Relaxed structures: Li2AuGa

Films of Li2AuGa with (110) faces were cut to different thicknesses. Each has the bulk's composition, and bare surfaces. The in-plane lattice was held at the bulk's, and all atoms relaxed.

The (110) surface of Li2AuGa (F-43m), 4.4 Å film, relaxed in r2SCAN (VASP):
8
Lattice="6.164 0 0 0 4.3586 0 0 0 15.182" pbc="T T F"
Li 5.854 2.179 6.094
Li 1.822 0 6.402
Ga 3.303 2.179 6.556
Au 4.43 0 7.074
Au 1.348 2.179 8.108
Ga 0.221 0 8.627
Li 4.904 2.179 8.78
Li 2.772 0 9.088

The (110) surface of Li2AuGa (F-43m), 6.5 Å film, relaxed in r2SCAN (VASP):
12
Lattice="6.164 0 0 0 4.3586 0 0 0 17.3641" pbc="T T F"
Li 1.643 0 6.345
Li 6.066 2.179 6.454
Ga 3.134 2.179 6.551
Au 4.514 0 6.766
Ga 0.142 0 8.682
Li 2.926 0 8.682
Au 1.545 2.179 8.682
Li 4.737 2.179 8.682
Au 4.514 0 10.598
Ga 3.134 2.179 10.813
Li 6.066 2.179 10.91
Li 1.643 0 11.019

The (110) surface of Li2AuGa (F-43m), 8.7 Å film, relaxed in r2SCAN (VASP):
16
Lattice="6.164 0 0 0 4.3586 0 0 0 19.5461" pbc="T T F"
Ga 3.189 2.179 6.386
Li 6.025 2.179 6.39
Li 1.701 0 6.62
Au 4.46 0 6.759
Au 1.601 2.179 8.512
Li 4.585 2.179 8.624
Ga 0.007 0 8.723
Li 3.087 0 8.921
Li 0.005 2.179 10.625
Ga 3.09 2.179 10.824
Li 1.503 0 10.922
Au 4.683 0 11.034
Au 1.378 2.179 12.787
Li 4.783 2.179 12.926
Ga 0.107 0 13.16
Li 2.943 0 13.156
